Relaxed structures: W2Co3PtNi2

A uniaxial stress strained W2Co3PtNi2 along [001]. Positive strain is tensile. Indices refer to the conventional cell of the ordered crystal (Pmm2). On the tetragonal axes of the simpler crystal in which Co and Ni aren't told apart, [001] is of the type <100>. The atoms and the rest of the lattice relaxed, so that the only stress is the imposed one.

W2Co3PtNi2 (Pmm2), relaxed in N12 (VASP):
{"group": "Pmm2", "cell": {"a": 3.507, "b": 5.255, "c": 5.237}, "sites": [["Co", "1a", 0, 0, 0.5007], ["Co", "2h", 0.5, 0.2353, 0.2662], ["Ni", "2h", 0.5, 0.2342, 0.7373], ["Pt", "1b", 0, 0.5, 0.9912], ["W", "1a", 0, 0, 0.0127], ["W", "1b", 0, 0.5, 0.4884]]}

W2Co3PtNi2 (Pmm2), -1.5% uniaxial strain along [001], relaxed in r2SCAN (our DFT code):
{"group": "Pmm2", "cell": {"a": 3.529, "b": 5.289, "c": 5.173}, "sites": [["Co", "1a", 0, 0, 0.5009], ["Co", "2h", 0.5, 0.2346, 0.2637], ["Ni", "2h", 0.5, 0.2342, 0.7389], ["Pt", "1b", 0, 0.5, 0.9926], ["W", "1a", 0, 0, 0.011], ["W", "1b", 0, 0.5, 0.4903]]}

W2Co3PtNi2 (Pmm2), -1.5% uniaxial strain along [001], relaxed in PBEsol (our DFT code):
{"group": "Pmm2", "cell": {"a": 3.533, "b": 5.26, "c": 5.151}, "sites": [["Co", "1a", 0, 0, 0.5007], ["Co", "2h", 0.5, 0.2357, 0.2628], ["Ni", "2h", 0.5, 0.235, 0.7395], ["Pt", "1b", 0, 0.5, 0.9928], ["W", "1a", 0, 0, 0.0113], ["W", "1b", 0, 0.5, 0.4906]]}

W2Co3PtNi2 (Pmm2), -1.5% uniaxial strain along [001], relaxed in N12 (VASP):
{"group": "Pmm2", "cell": {"a": 3.536, "b": 5.271, "c": 5.158}, "sites": [["Co", "1a", 0, 0, 0.5012], ["Co", "2h", 0.5, 0.2353, 0.2638], ["Ni", "2h", 0.5, 0.2339, 0.7393], ["Pt", "1b", 0, 0.5, 0.9909], ["W", "1a", 0, 0, 0.013], ["W", "1b", 0, 0.5, 0.4887]]}

W2Co3PtNi2 (Pmm2), -1.5% uniaxial strain along [001], relaxed in HSE06 (our DFT code):
{"group": "Pmm2", "cell": {"a": 3.487, "b": 5.291, "c": 5.169}, "sites": [["Co", "1a", 0, 0, 0.5006], ["Co", "2h", 0.5, 0.2321, 0.2655], ["Ni", "2h", 0.5, 0.2335, 0.7373], ["Pt", "1b", 0, 0.5, 0.9934], ["W", "1a", 0, 0, 0.0124], ["W", "1b", 0, 0.5, 0.488]]}

W2Co3PtNi2 (Pmm2), -0.75% uniaxial strain along [001], relaxed in r2SCAN (our DFT code):
{"group": "Pmm2", "cell": {"a": 3.516, "b": 5.28, "c": 5.212}, "sites": [["Co", "1a", 0, 0, 0.5005], ["Co", "2h", 0.5, 0.2348, 0.2648], ["Ni", "2h", 0.5, 0.2344, 0.738], ["Pt", "1b", 0, 0.5, 0.9927], ["W", "1a", 0, 0, 0.0111], ["W", "1b", 0, 0.5, 0.4901]]}

W2Co3PtNi2 (Pmm2), -0.75% uniaxial strain along [001], relaxed in PBEsol (our DFT code):
{"group": "Pmm2", "cell": {"a": 3.519, "b": 5.252, "c": 5.19}, "sites": [["Co", "1a", 0, 0, 0.5003], ["Co", "2h", 0.5, 0.2358, 0.2639], ["Ni", "2h", 0.5, 0.2352, 0.7386], ["Pt", "1b", 0, 0.5, 0.9928], ["W", "1a", 0, 0, 0.0114], ["W", "1b", 0, 0.5, 0.4905]]}

W2Co3PtNi2 (Pmm2), -0.75% uniaxial strain along [001], relaxed in N12 (VASP):
{"group": "Pmm2", "cell": {"a": 3.521, "b": 5.263, "c": 5.197}, "sites": [["Co", "1a", 0, 0, 0.5009], ["Co", "2h", 0.5, 0.2353, 0.265], ["Ni", "2h", 0.5, 0.234, 0.7383], ["Pt", "1b", 0, 0.5, 0.991], ["W", "1a", 0, 0, 0.0129], ["W", "1b", 0, 0.5, 0.4885]]}

W2Co3PtNi2 (Pmm2), -0.75% uniaxial strain along [001], relaxed in HSE06 (our DFT code):
{"group": "Pmm2", "cell": {"a": 3.473, "b": 5.283, "c": 5.209}, "sites": [["Co", "1a", 0, 0, 0.5001], ["Co", "2h", 0.5, 0.2324, 0.2665], ["Ni", "2h", 0.5, 0.2335, 0.7365], ["Pt", "1b", 0, 0.5, 0.9936], ["W", "1a", 0, 0, 0.0126], ["W", "1b", 0, 0.5, 0.4877]]}

W2Co3PtNi2 (Pmm2), +0.75% uniaxial strain along [001], relaxed in r2SCAN (our DFT code):
{"group": "Pmm2", "cell": {"a": 3.489, "b": 5.261, "c": 5.291}, "sites": [["Co", "1a", 0, 0, 0.4998], ["Co", "2h", 0.5, 0.2352, 0.267], ["Ni", "2h", 0.5, 0.2349, 0.7361], ["Pt", "1b", 0, 0.5, 0.9929], ["W", "1a", 0, 0, 0.0112], ["W", "1b", 0, 0.5, 0.4897]]}

W2Co3PtNi2 (Pmm2), +0.75% uniaxial strain along [001], relaxed in PBEsol (our DFT code):
{"group": "Pmm2", "cell": {"a": 3.49, "b": 5.237, "c": 5.268}, "sites": [["Co", "1a", 0, 0, 0.4995], ["Co", "2h", 0.5, 0.2361, 0.2663], ["Ni", "2h", 0.5, 0.2354, 0.7367], ["Pt", "1b", 0, 0.5, 0.993], ["W", "1a", 0, 0, 0.0116], ["W", "1b", 0, 0.5, 0.4901]]}

W2Co3PtNi2 (Pmm2), +0.75% uniaxial strain along [001], relaxed in N12 (VASP):
{"group": "Pmm2", "cell": {"a": 3.493, "b": 5.246, "c": 5.276}, "sites": [["Co", "1a", 0, 0, 0.5005], ["Co", "2h", 0.5, 0.2354, 0.2674], ["Ni", "2h", 0.5, 0.2345, 0.7363], ["Pt", "1b", 0, 0.5, 0.9913], ["W", "1a", 0, 0, 0.0125], ["W", "1b", 0, 0.5, 0.4882]]}

W2Co3PtNi2 (Pmm2), +0.75% uniaxial strain along [001], relaxed in HSE06 (our DFT code):
{"group": "Pmm2", "cell": {"a": 3.443, "b": 5.269, "c": 5.287}, "sites": [["Co", "1a", 0, 0, 0.4997], ["Co", "2h", 0.5, 0.2326, 0.2686], ["Ni", "2h", 0.5, 0.2338, 0.7347], ["Pt", "1b", 0, 0.5, 0.9941], ["W", "1a", 0, 0, 0.0125], ["W", "1b", 0, 0.5, 0.4871]]}

W2Co3PtNi2 (Pmm2), +1.5% uniaxial strain along [001], relaxed in r2SCAN (our DFT code):
{"group": "Pmm2", "cell": {"a": 3.476, "b": 5.252, "c": 5.33}, "sites": [["Co", "1a", 0, 0, 0.4995], ["Co", "2h", 0.5, 0.2355, 0.2682], ["Ni", "2h", 0.5, 0.2352, 0.7352], ["Pt", "1b", 0, 0.5, 0.9931], ["W", "1a", 0, 0, 0.0112], ["W", "1b", 0, 0.5, 0.4895]]}

W2Co3PtNi2 (Pmm2), +1.5% uniaxial strain along [001], relaxed in PBEsol (our DFT code):
{"group": "Pmm2", "cell": {"a": 3.476, "b": 5.229, "c": 5.308}, "sites": [["Co", "1a", 0, 0, 0.4991], ["Co", "2h", 0.5, 0.2362, 0.2674], ["Ni", "2h", 0.5, 0.2356, 0.7357], ["Pt", "1b", 0, 0.5, 0.9932], ["W", "1a", 0, 0, 0.0116], ["W", "1b", 0, 0.5, 0.4899]]}

W2Co3PtNi2 (Pmm2), +1.5% uniaxial strain along [001], relaxed in N12 (VASP):
{"group": "Pmm2", "cell": {"a": 3.479, "b": 5.237, "c": 5.315}, "sites": [["Co", "1a", 0, 0, 0.5003], ["Co", "2h", 0.5, 0.2355, 0.2685], ["Ni", "2h", 0.5, 0.2348, 0.7354], ["Pt", "1b", 0, 0.5, 0.9916], ["W", "1a", 0, 0, 0.0123], ["W", "1b", 0, 0.5, 0.488]]}

W2Co3PtNi2 (Pmm2), +1.5% uniaxial strain along [001], relaxed in HSE06 (our DFT code):
{"group": "Pmm2", "cell": {"a": 3.428, "b": 5.261, "c": 5.327}, "sites": [["Co", "1a", 0, 0, 0.4995], ["Co", "2h", 0.5, 0.2327, 0.2696], ["Ni", "2h", 0.5, 0.234, 0.7339], ["Pt", "1b", 0, 0.5, 0.9944], ["W", "1a", 0, 0, 0.0124], ["W", "1b", 0, 0.5, 0.4867]]}

W2Co3PtNi2 (Pmm2), +1.5% uniaxial strain along [001], other dimensions held, relaxed in r2SCAN (our DFT code):
{"group": "Pmm2", "cell": {"a": 3.503, "b": 5.271, "c": 5.33}, "sites": [["Co", "1a", 0, 0, 0.4991], ["Co", "2h", 0.5, 0.2356, 0.2677], ["Ni", "2h", 0.5, 0.2351, 0.7357], ["Pt", "1b", 0, 0.5, 0.9928], ["W", "1a", 0, 0, 0.0119], ["W", "1b", 0, 0.5, 0.4893]]}

W2Co3PtNi2 (Pmm2), +1.5% uniaxial strain along [001], other dimensions held, relaxed in PBEsol (our DFT code):
{"group": "Pmm2", "cell": {"a": 3.504, "b": 5.245, "c": 5.308}, "sites": [["Co", "1a", 0, 0, 0.4986], ["Co", "2h", 0.5, 0.2365, 0.2669], ["Ni", "2h", 0.5, 0.2356, 0.7363], ["Pt", "1b", 0, 0.5, 0.9928], ["W", "1a", 0, 0, 0.0124], ["W", "1b", 0, 0.5, 0.4898]]}

W2Co3PtNi2 (Pmm2), +1.5% uniaxial strain along [001], other dimensions held, relaxed in N12 (VASP):
{"group": "Pmm2", "cell": {"a": 3.507, "b": 5.255, "c": 5.315}, "sites": [["Co", "1a", 0, 0, 0.4997], ["Co", "2h", 0.5, 0.2357, 0.2681], ["Ni", "2h", 0.5, 0.2347, 0.7359], ["Pt", "1b", 0, 0.5, 0.9912], ["W", "1a", 0, 0, 0.0132], ["W", "1b", 0, 0.5, 0.4879]]}

W2Co3PtNi2 (Pmm2), +1.5% uniaxial strain along [001], other dimensions held, relaxed in HSE06 (our DFT code):
{"group": "Pmm2", "cell": {"a": 3.459, "b": 5.275, "c": 5.327}, "sites": [["Co", "1a", 0, 0, 0.4989], ["Co", "2h", 0.5, 0.233, 0.2692], ["Ni", "2h", 0.5, 0.234, 0.7343], ["Pt", "1b", 0, 0.5, 0.9942], ["W", "1a", 0, 0, 0.0133], ["W", "1b", 0, 0.5, 0.4867]]}
